In2PSb (R3m)

This crystal was derived from Al2PAs (R3m; itself made from GaAs by substitution) by replacing Al by In, then replacing As by Sb.

The DFT code relaxed the cell in PBE, with the DFT code's soft PAW datasets, plane waves to 420 eV, Gaussian smearing of 0.1 eV. A copy was also relaxed with the machine-learned potential SevenNet-l3i5 and r2SCAN.

Computing times, on virtual CPUs of a shared Intel Xeon (Granite Rapids) server
Method | k-points | One run
PBE | 10×10×10 | 3.6 min on 1 CPU
r2SCAN | 10×10×10 | 2.3 min on 1 CPU
HSE03 | 6×6×6 | 4.3 min on 2 CPUs
SevenNet-l3i5 | n/a | 1.9 s on 1 CPU
One run is the wall time to compute the 4-atom cell from scratch, at fixed geometry with those k-points, plus any analysis of its bands, orbitals and charges, which differs between methods.

The density of states is a broadened average over interpolated bands, and can be 20% or more from the value at the Fermi level itself. The formation energy's elemental references include orthorhombic P.

{"space_group": "R3m (No. 160, hexagonal axes)", "abc_angstrom": [4.449, 4.449, 21.912], "angles": [90, 90, 120], "sites": [["In", "3a", 0, 0, 0.0076], ["In", "3a", 0, 0, 0.4932], ["P", "3a", 0, 0, 0.1253], ["Sb", "3a", 0, 0, 0.6239]]}

Property | PBE | SevenNet-l3i5 | r2SCAN
Formation energy (eV/atom) | −0.123 | −0.135 | −0.247
Volume per atom (Å³) | 31.31 | 31.60 | 30.32
Bulk modulus (GPa) | n/a | 43 | n/a
Density of states at E_F (states/eV per atom) | 0.05 | n/a | 0.02
Highest phonon at Γ (cm⁻¹) | 281 | 296 | n/a

It has no band gap in PBE.

At 0 K, PBE finds no imaginary vibration at the zone centre.